Relaxed structures: Ge3Si7C2

In Ge3Si7C2, a fraction x of the Ge atoms was replaced by Sn. Every composition used one cell of 12 atoms with 3 of these sites, and the atoms and the lattice relaxed.

Ge3Si7C2 (Cm), relaxed in r2SCAN (VASP):
{"group": "Cm", "cell": {"a": 15.795, "b": 3.596, "c": 7.377, "beta": 103.38}, "sites": [["C", "2a", 0.2577, 0, 0.8693], ["C", "2a", 0.4957, 0, 0.7575], ["Ge", "2a", 0.1678, 0, 0.6236], ["Ge", "2a", 0.1749, 0, 0.0444], ["Ge", "2a", 0.2454, 0, 0.3764], ["Si", "2a", 0.0061, 0.5, 0.2499], ["Si", "2a", 0.07, 0.5, 0.5805], ["Si", "2a", 0.0769, 0.5, 0.9981], ["Si", "2a", 0.3221, 0.5, 0.9013], ["Si", "2a", 0.341, 0.5, 0.4289], ["Si", "2a", 0.4132, 0.5, 0.1954], ["Si", "2a", 0.4292, 0.5, 0.7247]]}

Ge3Si7C2 (Cm), relaxed in PBEsol (VASP):
{"group": "Cm", "cell": {"a": 15.745, "b": 3.569, "c": 7.392, "beta": 103.41}, "sites": [["C", "2a", 0.2584, 0, 0.8686], ["C", "2a", 0.4945, 0, 0.7584], ["Ge", "2a", 0.1681, 0, 0.6251], ["Ge", "2a", 0.176, 0, 0.0425], ["Ge", "2a", 0.2441, 0, 0.3753], ["Si", "2a", 0.0078, 0.5, 0.2515], ["Si", "2a", 0.0686, 0.5, 0.5822], ["Si", "2a", 0.0764, 0.5, 0.9968], ["Si", "2a", 0.3217, 0.5, 0.8999], ["Si", "2a", 0.3419, 0.5, 0.4297], ["Si", "2a", 0.4131, 0.5, 0.1938], ["Si", "2a", 0.4295, 0.5, 0.7263]]}

SnGe2Si7C2 (Cm), relaxed in PBEsol (VASP):
{"group": "Cm", "cell": {"a": 16.026, "b": 3.588, "c": 7.517, "beta": 103.58}, "sites": [["C", "2a", 0.2623, 0, 0.8835], ["C", "2a", 0.4907, 0, 0.7644], ["Ge", "2a", 0.1752, 0, 0.039], ["Ge", "2a", 0.2511, 0, 0.3607], ["Si", "2a", 0.0078, 0.5, 0.2472], ["Si", "2a", 0.0555, 0.5, 0.5763], ["Si", "2a", 0.0768, 0.5, 0.9953], ["Si", "2a", 0.3228, 0.5, 0.9104], ["Si", "2a", 0.3461, 0.5, 0.4294], ["Si", "2a", 0.4159, 0.5, 0.1955], ["Si", "2a", 0.4262, 0.5, 0.732], ["Sn", "2a", 0.1695, 0, 0.6164]]}

Sn2GeSi7C2 (Cm), relaxed in r2SCAN (VASP):
{"group": "Cm", "cell": {"a": 16.417, "b": 3.608, "c": 7.676, "beta": 103.51}, "sites": [["C", "2a", 0.0097, 0.5, 0.2451], ["C", "2a", 0.2325, 0.5, 0.1258], ["Ge", "2a", 0.244, 0.5, 0.6177], ["Si", "2a", 0.0732, 0, 0.2755], ["Si", "2a", 0.0869, 0, 0.805], ["Si", "2a", 0.1524, 0, 0.5696], ["Si", "2a", 0.1724, 0, 0.0943], ["Si", "2a", 0.4359, 0, 0.0088], ["Si", "2a", 0.4432, 0, 0.4257], ["Si", "2a", 0.4972, 0, 0.7526], ["Sn", "2a", 0.3225, 0.5, 0.9497], ["Sn", "2a", 0.3302, 0.5, 0.3801]]}

Sn2GeSi7C2 (Cm), relaxed in PBEsol (VASP):
{"group": "Cm", "cell": {"a": 16.336, "b": 3.563, "c": 7.716, "beta": 103.66}, "sites": [["C", "2a", 0.2677, 0, 0.873], ["C", "2a", 0.4895, 0, 0.7563], ["Ge", "2a", 0.2554, 0, 0.3821], ["Si", "2a", 0.005, 0.5, 0.2489], ["Si", "2a", 0.0542, 0.5, 0.5744], ["Si", "2a", 0.0632, 0.5, 0.9908], ["Si", "2a", 0.3271, 0.5, 0.9047], ["Si", "2a", 0.3493, 0.5, 0.4308], ["Si", "2a", 0.4132, 0.5, 0.1931], ["Si", "2a", 0.4269, 0.5, 0.7259], ["Sn", "2a", 0.1697, 0, 0.6203], ["Sn", "2a", 0.1788, 0, 0.0497]]}

Sn3Si7C2 (Cm), unstable to distortion according to a learned potential, relaxed in PBEsol (VASP):
{"group": "Cm", "cell": {"a": 16.836, "b": 3.195, "c": 8.338, "beta": 105.86}, "sites": [["C", "2a", 0.0152, 0.5, 0.224], ["C", "2a", 0.2422, 0.5, 0.1351], ["Si", "2a", 0.0811, 0, 0.2622], ["Si", "2a", 0.0828, 0, 0.8323], ["Si", "2a", 0.1033, 0, 0.5594], ["Si", "2a", 0.1801, 0, 0.1046], ["Si", "2a", 0.4423, 0, 0.012], ["Si", "2a", 0.4739, 0, 0.7523], ["Si", "2a", 0.4826, 0, 0.4345], ["Sn", "2a", 0.241, 0.5, 0.6032], ["Sn", "2a", 0.313, 0.5, 0.95], ["Sn", "2a", 0.3425, 0.5, 0.3804]]}
